Relaxed structures: AgCu3

Films of AgCu3 with (111) faces were cut to different thicknesses. Each has the bulk's composition, and bare surfaces. The in-plane lattice was held at the bulk's, and all atoms relaxed.

The (111) surface of AgCu3 (Pm-3m), 4.3 Å film, relaxed in PBEsol (GPAW):
8
Lattice="5.2532 0 0 -2.6266 4.5494 0 0 0 15.1404" pbc="T T F"
Ag 2.627 1.516 6.32
Cu 0 1.515 6.575
Cu -1.315 3.792 6.575
Cu 1.315 3.792 6.575
Cu 1.312 0.757 8.566
Cu 3.941 0.757 8.566
Cu 2.627 3.035 8.566
Ag 0 3.033 8.821
